Relaxed structures from a DFT study of Rh on In's site in InP (F-43m)

They can include metastable forms and reference structures, such as a clean host or a free molecule. Learned potentials proposed many of the starting structures, and made any amorphous part.

A periodic cell (In63P64Rh, charge -2, atomic moments summing to 1.4 μB), relaxed in r2SCAN+rVV10:
128
Lattice="-11.7714 0 11.7714 0 11.7714 11.7714 -11.7714 11.7714 0" pbc="T T T"
In -2.921 5.845 2.922
P -4.413 4.406 4.415
P -7.355 7.356 4.416
P -10.289 10.299 4.41
P -13.239 13.235 4.398
In -5.885 5.883 5.886
In -8.84 8.827 5.885
In -11.765 11.77 5.868
In -5.886 11.768 5.885
In -14.699 14.703 5.875
P -7.357 4.406 7.358
P -10.296 7.341 7.367
P -4.414 7.356 7.357
P -13.239 10.3 7.357
P -7.357 10.29 7.361
P -16.185 13.247 7.359
P -10.3 13.248 7.356
P -13.247 16.194 7.359
In -11.774 8.819 8.828
In -5.88 8.828 8.843
In -14.715 11.769 8.829
In -8.824 11.776 8.825
In -17.669 14.704 8.845
In -11.766 14.727 8.828
In -14.697 17.685 8.846
In -8.849 5.845 8.85
P -10.31 4.357 10.309
P -13.239 7.341 10.304
P -7.366 7.342 10.296
P -16.187 10.3 10.305
P -10.299 10.298 10.299
P -4.404 10.302 10.291
P -19.146 13.235 10.304
P -7.354 13.248 10.3
P -13.243 13.25 10.301
P -16.184 16.194 10.296
P -10.302 16.205 10.303
P -13.239 19.173 10.304
Rh -11.782 0.158 11.764
In -11.772 5.842 11.771
In -14.715 8.819 11.769
In -8.829 8.819 11.774
In -17.676 11.77 11.778
In -11.771 11.773 11.772
In -5.867 11.771 11.766
In -20.656 14.63 11.835
In -14.716 14.727 11.776
In -8.826 14.727 11.767
In -17.652 17.664 11.784
In -11.77 17.702 11.773
In -14.637 20.703 11.821
P -13.056 22.256 13.069
P -13.233 4.357 13.234
P -16.176 7.341 13.247
P -10.304 7.341 13.239
P -13.245 10.298 13.244
P -7.356 10.3 13.238
P -22.126 13.065 13.187
P -16.188 13.248 13.243
P -4.396 13.236 13.239
P -10.3 13.251 13.242
P -19.138 16.176 13.232
P -13.24 16.205 13.24
P -7.357 16.194 13.248
P -16.164 19.161 13.224
P -10.301 19.171 13.242
P -19.135 10.299 13.254
In -11.818 20.696 14.645
In -14.636 23.494 14.637
In -17.659 8.827 14.702
In -11.769 8.819 14.714
In -20.594 11.813 14.721
In -14.719 11.776 14.718
In -8.828 11.77 14.714
In -23.479 14.629 14.659
In -17.66 14.728 14.718
In -11.776 14.727 14.716
In -5.873 14.704 14.698
In -20.596 17.644 14.718
In -14.714 17.689 14.712
In -8.843 17.683 14.699
In -17.644 20.604 14.714
P -13.246 7.342 16.177
P -16.183 10.29 16.185
P -10.304 10.3 16.186
P -13.243 13.248 16.187
P -7.357 13.248 16.184
P -19.107 13.259 16.208
P -22.083 16.175 16.177
P -16.181 16.206 16.177
P -10.295 16.194 16.184
P -19.132 19.138 16.182
P -13.227 19.158 16.167
P -16.167 22.09 16.166
In -11.784 17.666 17.65
In -14.716 20.604 17.644
In -14.7 8.828 17.662
In -11.776 11.771 17.674
In -20.596 14.729 17.655
In -14.72 14.729 17.657
In -8.843 14.704 17.668
In -23.529 17.665 17.664
In -17.658 17.667 17.657
In -20.6 20.603 17.671
In -17.658 23.538 17.657
P -13.251 10.302 19.137
P -10.303 13.236 19.145
P -16.21 13.26 19.104
P -19.137 16.206 19.135
P -13.236 16.182 19.131
P -16.186 19.14 19.13
P -19.149 22.091 19.148
P -22.091 19.163 19.151
In -14.722 11.817 20.591
In -11.835 14.64 20.644
In -17.656 14.729 20.595
In -14.721 17.647 20.594
In -20.602 17.69 20.601
In -17.672 20.604 20.6
In -23.494 20.704 20.678
In -20.679 23.495 20.678
P -13.197 13.093 22.112
P -16.181 16.181 22.079
P -19.149 19.16 22.09
P -22.247 22.26 22.259
In -14.667 14.639 23.478
In -17.664 17.666 23.53
In -20.672 20.698 23.496

A periodic cell (In63P64Rh, charge -1, atomic moments summing to 0.7 μB), relaxed in r2SCAN+rVV10:
128
Lattice="-11.7714 0 11.7714 0 11.7714 11.7714 -11.7714 11.7714 0" pbc="T T T"
Rh -0.008 0.005 0.001
In -2.939 5.871 2.938
In -5.9 8.831 2.939
In -11.788 8.895 2.892
P -4.414 4.407 4.417
P -7.358 7.351 4.418
P -10.294 10.306 4.41
P -13.239 13.248 4.411
In -11.776 5.893 5.882
In -5.886 5.876 5.889
In -14.71 8.839 5.875
In -8.829 8.829 5.883
In -2.941 8.831 5.893
In -11.765 11.778 5.878
In -14.709 14.706 5.888
P -7.361 4.405 7.361
P -10.296 7.354 7.361
P -4.413 7.351 7.359
P -13.237 10.307 7.358
P -7.351 10.298 7.358
P -16.189 13.243 7.364
P -10.293 13.251 7.356
P -13.242 16.191 7.361
In -8.835 5.867 8.839
In -11.77 8.828 8.829
In -5.873 8.83 8.835
In -14.715 11.769 8.833
In -8.821 11.776 8.826
In -17.671 14.701 8.844
In -11.766 14.72 8.83
In -14.707 17.665 8.842
P -10.308 4.396 10.304
P -13.243 7.359 10.303
P -7.355 7.355 10.297
P -16.192 10.305 10.307
P -10.297 10.305 10.298
P -4.398 10.31 10.295
P -19.152 13.236 10.307
P -13.243 13.249 10.302
P -7.351 13.251 10.295
P -16.19 16.188 10.302
P -10.298 16.198 10.3
P -13.236 19.153 10.3
In -11.774 5.872 11.773
In -14.719 8.828 11.773
In -8.825 8.828 11.771
In -17.674 11.775 11.779
In -11.772 11.774 11.772
In -5.869 11.779 11.766
In -20.662 14.654 11.803
In -14.717 14.719 11.777
In -8.825 14.721 11.766
In -17.654 17.663 11.78
In -11.77 17.678 11.771
In -14.649 20.673 11.792
P -22.214 13.11 13.127
P -13.113 22.233 13.127
P -13.243 4.4 13.243
P -16.19 7.356 13.248
P -10.302 7.358 13.239
P -19.146 10.305 13.245
P -13.247 10.304 13.245
P -7.351 10.307 13.234
P -16.192 13.249 13.246
P -10.3 13.25 13.24
P -4.401 13.248 13.239
P -19.147 16.175 13.231
P -13.242 16.197 13.241
P -7.356 16.19 13.244
P -16.162 19.159 13.225
P -10.3 19.151 13.24
In -11.773 8.827 14.715
In -5.87 8.839 14.709
In -20.645 11.802 14.673
In -14.722 11.775 14.718
In -8.829 11.77 14.71
In -23.514 14.668 14.673
In -17.664 14.729 14.715
In -11.776 14.72 14.714
In -5.879 14.706 14.708
In -20.598 17.656 14.713
In -14.71 17.682 14.708
In -8.837 17.665 14.708
In -14.666 23.527 14.674
P -13.248 7.356 16.186
P -16.192 10.298 16.187
P -10.306 10.306 16.185
P -19.14 13.248 16.173
P -7.359 13.243 16.185
P -13.249 13.25 16.185
P -22.079 16.183 16.173
P -16.184 16.205 16.178
P -10.301 16.188 16.188
P -19.127 19.142 16.175
P -13.229 19.156 16.167
P -16.172 22.086 16.174
In -8.828 8.834 17.66
In -17.658 11.779 17.657
In -11.779 11.777 17.665
In -20.597 14.729 17.652
In -14.717 14.731 17.657
In -8.839 14.702 17.666
In -23.538 17.662 17.66
In -17.655 17.675 17.653
In -17.656 23.539 17.657
P -13.245 10.305 19.136
P -16.174 13.249 19.135
P -10.308 13.239 19.142
P -19.127 16.203 19.126
P -13.237 16.182 19.139
P -16.18 19.143 19.128
P -22.081 19.152 19.139
P -19.138 22.08 19.134
In -14.668 11.806 20.636
In -17.65 14.729 20.596
In -11.804 14.663 20.645
In -20.6 17.678 20.599
In -14.716 17.658 20.597
In -17.666 20.606 20.599
In -23.51 20.662 20.646
In -20.65 23.506 20.642
P -16.173 16.183 22.078
P -19.143 19.152 22.081
P -13.122 13.119 22.197
P -22.198 22.212 22.191
In -14.666 14.668 23.51
In -17.661 17.663 23.537
In -20.655 20.662 23.509

A periodic cell (In63P64Rh, charge +1, atomic moments summing to 0.7 μB), relaxed in r2SCAN+rVV10:
128
Lattice="-11.7714 0 11.7714 0 11.7714 11.7714 -11.7714 11.7714 0" pbc="T T T"
In -5.889 5.89 -0.002
In -8.864 8.883 0.025
In -2.905 0.017 2.904
In -8.825 5.889 2.944
In -2.937 5.862 2.938
In -5.873 8.812 2.947
In -11.751 8.872 2.918
In -8.831 11.763 2.94
In -11.771 14.665 2.913
P -4.412 4.402 4.413
P -7.352 7.352 4.418
P -10.288 10.301 4.429
P -13.234 13.233 4.419
In -5.885 0.004 5.885
In -11.77 5.889 5.881
In -5.884 5.875 5.887
In -14.708 8.838 5.885
In -8.822 8.812 5.899
In -2.945 8.814 5.876
In -11.764 11.766 5.901
In -5.886 11.767 5.884
In -14.711 14.717 5.892
In -8.829 14.717 5.893
P -7.358 4.402 7.358
P -10.302 7.344 7.366
P -4.415 7.353 7.354
P -13.238 10.296 7.366
P -7.356 10.299 7.359
P -16.182 13.238 7.358
P -10.298 13.245 7.364
P -13.236 16.189 7.361
In -14.714 5.886 8.826
In -8.831 5.864 8.832
In -2.942 5.891 8.827
In -17.657 8.838 8.832
In -11.77 8.822 8.835
In -5.894 8.814 8.825
In -14.709 11.771 8.833
In -8.831 11.769 8.832
In -2.94 11.767 8.83
In -17.648 14.718 8.829
In -11.769 14.716 8.835
In -5.895 14.718 8.826
In -8.837 17.675 8.836
In -8.865 0.027 8.864
In -0.023 8.885 8.866
P -10.309 4.386 10.307
P -13.24 7.347 10.302
P -7.365 7.345 10.301
P -16.177 10.297 10.303
P -10.301 10.297 10.3
P -4.424 10.304 10.29
P -19.119 13.237 10.306
P -13.24 13.244 10.301
P -7.362 13.246 10.297
P -16.18 16.189 10.304
P -10.301 16.194 10.301
P -13.241 19.14 10.303
Rh -11.783 0.039 11.782
In -11.77 5.875 11.769
In -5.882 5.889 11.768
In -14.707 8.824 11.771
In -8.835 8.823 11.769
In -2.917 8.873 11.752
In -17.641 11.768 11.776
In -11.77 11.771 11.77
In -5.9 11.767 11.765
In -20.616 14.679 11.767
In -14.707 14.717 11.772
In -8.834 14.716 11.769
In -2.917 14.668 11.767
In -11.77 17.664 11.771
P -22.165 13.077 13.118
P -13.083 22.206 13.085
P -13.232 4.383 13.23
P -16.175 7.344 13.239
P -10.303 7.348 13.238
P -13.24 10.298 13.239
P -7.365 10.297 13.237
P -16.178 13.246 13.243
P -10.302 13.244 13.239
P -4.418 13.233 13.233
P -19.139 16.171 13.243
P -13.239 16.194 13.239
P -7.36 16.188 13.236
P -10.301 19.138 13.243
P -16.167 19.157 13.235
P -19.113 10.304 13.253
In -8.83 5.884 14.709
In -11.772 8.823 14.706
In -5.886 8.837 14.707
In -14.71 11.77 14.709
In -8.833 11.771 14.707
In -17.648 14.718 14.711
In -11.772 14.717 14.707
In -5.889 14.716 14.711
In -14.705 17.673 14.704
P -13.239 7.345 16.176
P -16.182 10.3 16.184
P -10.303 10.297 16.175
P -13.244 13.247 16.177
P -7.358 13.238 16.181
P -19.133 13.252 16.178
P -22.072 16.164 16.166
P -16.182 16.204 16.177
P -10.304 16.189 16.18
P -19.129 19.133 16.181
P -13.236 19.158 16.165
P -16.161 22.078 16.16
In -11.776 11.769 17.638
In -14.715 14.72 17.643
In -8.828 14.717 17.649
In -11.77 5.889 17.66
In -8.832 8.836 17.653
In -17.657 17.665 17.654
P -13.251 10.307 19.116
P -10.308 13.237 19.118
P -16.18 13.253 19.13
P -19.134 16.204 19.131
P -13.246 16.171 19.136
P -16.186 19.136 19.127
P -22.081 19.168 19.154
P -19.156 22.079 19.153
In -11.773 14.679 20.614
P -16.169 16.167 22.069
P -19.155 19.167 22.08
P -13.124 13.085 22.165
P -22.234 22.243 22.242

A periodic cell (In26P27Rh, charge +2), relaxed in HSE06:
54
Lattice="-8.8286 0 8.8286 0 8.8286 8.8286 -8.8286 8.8286 0" pbc="T T T"
In -5.884 5.889 0.035
In -2.926 2.921 0.058
In -0.049 2.923 2.93
In -5.884 2.959 2.946
In -8.798 5.888 2.943
In -5.9 8.798 2.927
In -2.951 0.033 2.952
In -2.954 5.886 2.957
P -4.412 4.406 4.417
P -7.364 7.357 4.424
P -10.297 10.28 4.434
In -5.876 0.034 5.879
In -8.775 2.919 5.905
In -2.943 2.959 5.884
In -11.755 5.871 5.901
In -5.875 5.886 5.873
In -0.03 5.891 5.887
In -8.828 8.821 5.908
In -2.924 8.799 5.906
In -5.891 11.754 5.896
P -7.356 4.422 7.362
P -10.296 7.343 7.36
P -4.425 7.356 7.366
P -13.221 10.281 7.359
P -7.359 10.29 7.362
P -10.288 13.23 7.368
In -5.898 2.923 8.776
In -8.826 5.898 8.831
In -2.942 5.89 8.794
In -11.746 8.821 8.828
In -5.908 8.821 8.83
In -8.827 11.751 8.829
Rh -8.822 17.584 8.835
P -16.357 10.135 10.125
P -10.184 16.314 10.184
P -10.294 4.423 10.302
P -7.356 7.344 10.302
P -13.228 7.357 10.294
P -10.294 10.29 10.299
P -4.433 10.279 10.303
P -13.247 13.216 10.304
P -7.365 13.23 10.292
In -5.898 5.874 11.76
In -8.827 8.822 11.751
In -11.76 11.754 11.765
P -10.291 7.357 13.236
P -13.24 10.299 13.245
P -7.354 10.28 13.228
P -16.181 13.216 13.24
P -13.24 16.147 13.246
P -10.298 13.213 13.254
P -13.231 13.213 16.188
P -16.298 16.313 16.306
P -10.119 10.126 16.372

A periodic cell (In26P27Rh), relaxed in HSE06:
54
Lattice="-8.8286 0 8.8286 0 8.8286 8.8286 -8.8286 8.8286 0" pbc="T T T"
In -2.894 0.039 2.897
In -2.917 5.82 2.92
In -8.823 5.98 2.897
In -8.787 11.696 2.925
In -5.817 8.798 3.017
P -4.412 4.388 4.416
P -10.284 10.289 4.436
P -7.333 7.334 4.453
In -3.004 8.813 5.82
In -5.936 0.04 5.93
In -5.905 5.819 5.914
In -8.815 8.815 5.905
In -11.762 11.78 5.898
P -4.442 7.343 7.336
P -7.378 4.327 7.375
P -10.291 7.333 7.367
P -13.226 10.287 7.373
P -7.359 10.312 7.362
P -10.294 13.268 7.359
Rh -8.826 0.203 8.832
In -8.829 5.843 8.829
In -14.767 5.981 8.838
In -2.885 5.986 8.816
In -11.755 8.814 8.841
In -5.901 8.817 8.818
In -2.923 11.699 8.779
In -8.826 11.797 8.831
In -14.742 11.691 8.869
P -10.088 16.41 10.105
P -10.279 4.327 10.282
P -13.209 7.336 10.325
P -7.365 7.334 10.29
P -16.196 10.024 10.301
P -10.297 10.313 10.296
P -4.427 10.29 10.285
P -13.231 13.269 10.272
P -7.358 13.27 10.303
In -8.839 8.817 11.752
In -11.765 11.807 11.759
In -5.894 11.78 11.76
In -14.709 14.718 11.774
P -10.321 7.341 13.21
P -7.372 10.292 13.224
P -13.243 10.355 13.243
P -10.284 13.272 13.226
P -13.244 16.218 13.242
P -16.207 13.271 13.257
In -8.879 11.702 14.725
In -14.724 11.807 14.724
In -11.779 14.719 14.709
In -8.838 5.985 14.765
P -10.288 10.054 16.186
P -13.258 13.272 16.207
P -16.386 16.41 16.392

A periodic cell (In26P27Rh, charge -1, net moment 1 μB), relaxed in HSE06:
54
Lattice="-8.8286 0 8.8286 0 8.8286 8.8286 -8.8286 8.8286 0" pbc="T T T"
In -8.824 5.935 2.893
In -2.928 5.853 2.925
In -11.672 8.828 2.854
P -4.409 4.388 4.413
P -7.332 7.335 4.421
P -10.274 10.29 4.408
In -5.888 5.853 5.903
In -8.81 8.813 5.882
In -11.775 11.745 5.884
P -4.401 7.344 7.338
P -7.344 10.3 7.35
P -10.301 13.225 7.344
P -7.363 4.362 7.363
P -10.293 7.345 7.36
P -13.255 10.284 7.376
Rh -8.827 0.11 8.823
In -8.824 5.858 8.826
In -11.776 8.812 8.839
In -5.872 8.816 8.812
In -8.822 11.775 8.825
In -11.698 14.775 8.827
In -14.756 11.718 8.887
P -10.061 16.316 10.097
P -10.285 4.362 10.289
P -13.241 7.337 10.315
P -7.353 7.347 10.292
P -16.247 10.114 10.253
P -10.302 10.299 10.3
P -4.391 10.287 10.276
P -7.342 13.224 10.309
P -13.228 13.269 10.278
In -17.592 11.727 11.739
In -8.837 8.815 11.769
In -14.706 8.852 11.782
In -5.876 11.744 11.768
In -11.775 11.796 11.769
In -14.692 14.727 11.778
P -10.311 7.338 13.235
P -13.237 10.318 13.238
P -7.374 10.289 13.247
P -16.186 13.268 13.249
P -10.291 13.271 13.225
P -13.237 16.244 13.238
In -11.767 8.861 14.699
In -8.891 11.733 14.734
In -14.7 11.796 14.707
In -11.783 14.727 14.697
In -5.976 8.824 14.796
In -17.648 14.766 14.761
P -10.236 10.139 16.224
P -13.248 13.271 16.195
P -16.401 16.312 16.396
In -11.728 11.726 17.585
In -14.771 14.767 17.649

A periodic cell (In26P27Rh, charge -2, net moment 2 μB), relaxed in HSE06:
54
Lattice="-8.8286 0 8.8286 0 8.8286 8.8286 -8.8286 8.8286 0" pbc="T T T"
P -4.413 4.406 4.416
P -7.349 7.342 4.415
P -10.297 10.296 4.412
In -5.902 5.867 5.906
In -8.823 8.823 5.88
In -11.76 11.778 5.898
P -7.361 4.352 7.361
P -10.295 7.338 7.364
P -4.409 7.345 7.352
P -13.247 10.296 7.36
P -7.356 10.307 7.359
P -10.299 13.274 7.358
Rh -8.832 0.13 8.827
In -8.828 5.84 8.828
In -11.779 8.823 8.835
In -5.877 8.824 8.824
In -8.826 11.806 8.83
In -14.759 11.696 8.897
In -11.704 14.801 8.883
P -10.137 16.363 10.149
P -16.25 10.122 10.24
P -10.294 4.353 10.297
P -13.243 7.342 10.309
P -7.362 7.34 10.295
P -10.298 10.308 10.299
P -4.405 10.294 10.299
P -13.237 13.252 10.277
P -7.354 13.276 10.305
In -17.588 11.697 11.732
In -8.885 14.798 11.711
In -11.714 17.62 11.718
In -11.751 5.867 11.754
In -8.833 8.825 11.778
In -14.72 8.864 11.767
In -11.782 11.796 11.78
In -5.895 11.776 11.759
In -14.706 14.699 11.779
P -10.303 7.344 13.246
P -13.243 10.307 13.244
P -7.356 10.296 13.248
P -16.206 13.253 13.25
P -10.282 13.254 13.236
P -13.244 16.197 13.242
In -11.764 8.869 14.719
In -8.901 11.702 14.747
In -14.704 11.797 14.705
In -11.782 14.699 14.705
In -17.601 14.801 14.78
In -14.771 17.621 14.77
P -10.239 10.141 16.242
P -13.249 13.254 16.207
P -16.34 16.364 16.348
In -11.733 11.701 17.585
In -14.777 14.798 17.603

A periodic cell (In26P27Rh, charge +1, net moment 1 μB), relaxed in HSE06:
54
Lattice="-8.8286 0 8.8286 0 8.8286 8.8286 -8.8286 8.8286 0" pbc="T T T"
In -5.904 5.937 0.033
In -2.928 0.06 2.927
In -5.89 2.959 2.939
In -8.798 5.935 2.928
In -2.933 5.855 2.94
In -8.839 11.733 2.931
In -5.867 8.806 2.962
P -4.411 4.401 4.416
P -7.343 7.356 4.443
P -10.287 10.29 4.442
In -5.9 0.058 5.897
In -2.937 2.961 5.891
In -11.769 5.888 5.891
In -5.889 5.854 5.893
In -8.818 8.822 5.912
In -2.957 8.819 5.87
P -4.437 7.361 7.345
P -7.37 4.379 7.366
P -10.294 7.342 7.363
P -13.217 10.289 7.369
P -7.355 10.311 7.36
P -10.29 13.253 7.364
Rh -8.826 0.032 8.833
In -8.828 5.873 8.827
In -2.921 5.941 8.794
In -11.745 8.822 8.838
In -5.909 8.823 8.821
In -14.728 11.733 8.815
In -2.929 11.734 8.83
In -8.826 11.777 8.83
P -16.276 10.094 10.21
P -10.15 16.347 10.165
P -10.287 4.38 10.288
P -7.363 7.343 10.294
P -13.213 7.356 10.313
P -10.298 10.31 10.3
P -4.436 10.294 10.286
P -13.237 13.251 10.29
P -7.361 13.251 10.296
In -8.835 8.824 11.747
In -5.89 5.891 11.766
In -11.767 11.783 11.766
P -10.309 7.361 13.222
P -13.245 10.321 13.241
P -7.371 10.294 13.222
P -16.194 13.251 13.249
P -10.294 13.255 13.232
P -13.24 16.192 13.243
In -8.857 5.941 14.734
In -8.832 11.738 14.722
In -14.719 11.784 14.72
P -13.251 13.253 16.197
P -10.206 10.113 16.273
P -16.324 16.352 16.338

A periodic cell (In26P27Rh, charge -4), relaxed in HSE06:
54
Lattice="-8.8286 0 8.8286 0 8.8286 8.8286 -8.8286 8.8286 0" pbc="T T T"
P -4.422 4.437 4.406
P -7.366 7.367 4.369
P -10.322 10.307 4.387
In -8.84 8.831 5.848
In -2.936 2.967 5.893
In -5.916 5.918 5.893
P -7.354 4.364 7.342
P -13.267 10.308 7.34
P -7.362 10.306 7.348
P -10.303 7.34 7.353
P -4.39 7.361 7.354
P -10.306 13.295 7.356
In -8.838 5.824 8.821
In -11.804 8.831 8.819
In -5.869 8.83 8.824
In -8.836 11.814 8.821
Rh -8.849 17.524 8.812
In -14.819 11.657 8.935
In -11.722 14.787 8.925
P -16.43 10.053 10.055
P -10.211 16.348 10.188
P -10.316 4.363 10.303
P -7.369 7.339 10.291
P -13.286 7.367 10.29
P -10.307 10.307 10.297
P -4.403 10.308 10.302
P -13.267 13.214 10.267
P -7.368 13.299 10.288
In -11.762 5.918 11.743
In -14.821 8.97 11.662
In -17.552 11.655 11.666
In -5.911 11.795 11.747
In -8.94 14.798 11.697
In -11.756 17.581 11.737
In -8.834 8.831 11.793
In -11.81 11.789 11.802
In -14.726 14.657 11.764
P -13.25 10.257 13.238
P -16.226 13.217 13.219
P -10.273 13.22 13.249
P -13.253 16.129 13.236
P -10.304 7.362 13.271
P -7.353 10.308 13.257
In -14.69 11.79 14.673
In -11.777 14.657 14.707
In -14.749 17.582 14.734
In -11.686 8.955 14.803
In -8.951 11.664 14.803
In -17.563 14.79 14.771
P -13.239 13.22 16.209
P -16.299 16.351 16.28
P -10.087 10.064 16.401
In -11.686 11.666 17.534
In -14.787 14.796 17.544

A periodic cell (In26P27Rh, charge -3, net moment 1 μB), relaxed in HSE06:
54
Lattice="-8.8286 0 8.8286 0 8.8286 8.8286 -8.8286 8.8286 0" pbc="T T T"
P -4.424 4.409 4.405
P -7.367 7.343 4.373
P -10.304 10.297 4.376
In -8.834 8.821 5.847
In -2.957 2.921 5.878
In -5.905 5.901 5.886
P -7.364 4.384 7.347
P -4.387 7.343 7.349
P -10.311 7.35 7.348
P -7.357 10.29 7.341
P -10.317 13.235 7.342
P -13.288 10.294 7.356
Rh -8.834 0.013 8.824
In -8.838 5.858 8.821
In -11.813 8.821 8.825
In -5.862 8.822 8.815
In -8.838 11.779 8.82
In -14.795 11.716 8.914
In -11.711 14.755 8.889
P -10.128 16.296 10.114
P -16.345 10.148 10.151
P -10.311 4.384 10.295
P -13.291 7.345 10.29
P -7.362 7.352 10.295
P -10.318 10.29 10.3
P -4.386 10.294 10.287
P -13.253 13.239 10.285
P -7.36 13.239 10.298
In -11.775 5.902 11.749
In -14.796 8.917 11.696
In -17.575 11.718 11.699
In -8.91 14.756 11.695
In -11.688 17.584 11.676
In -8.843 8.822 11.794
In -5.895 11.749 11.759
In -11.807 11.778 11.794
In -14.706 14.701 11.779
P -13.251 10.259 13.236
P -16.198 13.24 13.233
P -10.299 13.238 13.24
P -13.251 16.213 13.236
P -10.309 7.341 13.266
P -7.37 10.295 13.267
In -14.693 11.778 14.68
In -11.797 14.696 14.691
In -11.708 8.916 14.773
In -8.932 11.713 14.776
In -17.6 14.753 14.77
In -14.816 17.583 14.794
P -13.247 13.238 16.19
P -10.154 10.137 16.326
P -16.381 16.295 16.351
In -11.706 11.711 17.554
In -14.797 14.758 17.575

A periodic cell (In26P27Rh, net moment 2 μB), relaxed in HSE06:
54
Lattice="-8.8286 0 8.8286 0 8.8286 8.8286 -8.8286 8.8286 0" pbc="T T T"
Rh -8.821 8.815 0.006
In -2.878 0.014 2.881
In -8.816 5.898 2.919
In -5.875 2.93 2.951
P -4.414 4.411 4.414
P -7.351 7.359 4.404
P -10.285 10.298 4.405
In -5.951 0.013 5.946
In -8.844 2.933 5.92
In -2.957 2.929 5.875
In -11.777 5.898 5.882
In -5.882 5.898 5.882
In -0.016 5.898 5.908
In -8.822 8.827 5.882
P -10.306 13.214 7.35
P -7.359 4.422 7.358
P -10.302 7.363 7.356
P -4.4 7.36 7.35
P -13.258 10.295 7.372
P -7.35 10.296 7.353
In -11.73 2.929 8.814
In -5.923 2.935 8.841
In -8.829 5.898 8.829
In -2.912 5.902 8.811
In -11.779 8.826 8.835
In -5.878 8.826 8.822
In -8.829 11.76 8.828
In -5.916 14.729 8.841
P -10.133 16.257 10.14
P -16.308 10.191 10.188
P -10.298 4.422 10.3
P -13.258 7.36 10.306
P -7.353 7.363 10.303
P -10.306 10.296 10.305
P -4.399 10.296 10.286
P -7.351 13.215 10.307
P -13.24 13.251 10.299
In -8.816 2.939 11.741
In -14.751 8.866 11.74
In -11.778 5.898 11.772
In -5.878 5.901 11.777
In -8.836 8.826 11.776
In -11.777 11.776 11.778
P -13.24 10.295 13.245
P -10.3 13.25 13.244
P -16.181 13.251 13.246
P -13.24 16.223 13.245
P -10.307 7.358 13.252
P -7.371 10.298 13.253
In -11.731 8.866 14.749
In -14.705 11.776 14.71
P -13.241 13.249 16.191
P -10.169 10.181 16.309
P -16.353 16.255 16.343

A periodic cell (In26P27Rh, charge -2), relaxed in HSE06:
54
Lattice="-8.8286 0 8.8286 0 8.8286 8.8286 -8.8286 8.8286 0" pbc="T T T"
In -11.62 8.803 2.826
P -4.41 4.407 4.419
P -7.34 7.351 4.402
P -10.265 10.314 4.389
In -11.793 5.919 5.874
In -5.873 5.906 5.903
In -8.811 8.832 5.869
In -11.793 11.728 5.88
In -8.813 14.73 5.936
P -10.311 13.195 7.343
P -7.353 4.418 7.367
P -10.302 7.38 7.365
P -4.359 7.358 7.356
P -13.295 10.304 7.391
P -7.33 10.299 7.353
In -8.822 5.901 8.836
In -11.809 8.831 8.847
In -5.836 8.834 8.822
Rh -17.63 8.858 8.847
In -8.823 11.762 8.834
In -5.964 14.745 8.808
In -14.779 11.768 8.924
In -11.679 14.75 8.854
P -10.03 16.258 10.089
P -16.311 10.195 10.216
P -10.29 4.419 10.307
P -13.287 7.356 10.313
P -7.339 7.381 10.307
P -10.313 10.298 10.318
P -4.349 10.306 10.281
P -7.336 13.197 10.325
P -13.225 13.283 10.305
In -14.771 8.918 11.737
In -17.567 11.785 11.737
In -8.836 14.733 11.729
In -11.775 5.907 11.765
In -8.834 8.832 11.801
In -5.86 11.727 11.787
In -11.789 11.796 11.8
In -14.675 14.757 11.798
P -10.303 13.278 13.248
P -10.305 7.351 13.268
P -13.23 10.288 13.254
P -7.379 10.31 13.285
P -16.157 13.283 13.258
P -13.231 16.288 13.252
In -14.675 11.795 14.705
In -11.692 8.923 14.77
In -8.91 11.77 14.777
In -14.851 17.628 14.844
P -13.236 13.277 16.203
P -10.141 10.171 16.312
P -16.442 16.249 16.404
In -11.683 11.758 17.573

A periodic cell (In26P27Rh, charge +2), relaxed in DD-RSH-CAM:
54
Lattice="-8.8286 0 8.8286 0 8.8286 8.8286 -8.8286 8.8286 0" pbc="T T T"
In -5.886 5.889 0.038
In -2.923 2.918 0.061
In -2.948 0.043 2.95
In -0.052 2.92 2.927
In -5.885 2.956 2.947
In -8.795 5.89 2.941
In -5.906 8.8 2.921
In -2.952 5.887 2.955
P -4.412 4.408 4.416
P -7.361 7.359 4.421
P -10.295 10.282 4.435
In -5.877 0.043 5.881
In -8.774 2.916 5.909
In -2.943 2.956 5.884
In -11.757 5.867 5.899
In -5.877 5.886 5.875
In -0.034 5.891 5.89
In -8.825 8.82 5.907
In -2.917 8.798 5.913
In -5.887 11.752 5.891
P -7.359 4.422 7.363
P -10.299 7.343 7.357
P -4.423 7.359 7.364
P -13.219 10.281 7.362
P -7.356 10.292 7.359
P -10.289 13.229 7.368
In -5.899 2.922 8.772
In -8.827 5.899 8.83
In -2.941 5.891 8.789
In -11.747 8.82 8.831
In -5.908 8.821 8.83
In -8.826 11.751 8.83
Rh -8.821 17.579 8.836
P -16.367 10.13 10.113
P -10.181 16.319 10.177
P -10.294 4.422 10.3
P -7.354 7.343 10.305
P -13.232 7.359 10.297
P -10.297 10.293 10.302
P -4.433 10.282 10.3
P -13.245 13.215 10.299
P -7.364 13.231 10.293
In -5.895 5.871 11.762
In -8.828 8.821 11.751
In -11.764 11.752 11.771
P -10.292 7.359 13.239
P -13.24 10.286 13.246
P -7.358 10.281 13.228
P -16.187 13.216 13.24
P -13.239 16.154 13.247
P -10.291 13.214 13.252
P -13.233 13.213 16.193
P -16.303 16.319 16.31
P -10.108 10.119 16.384
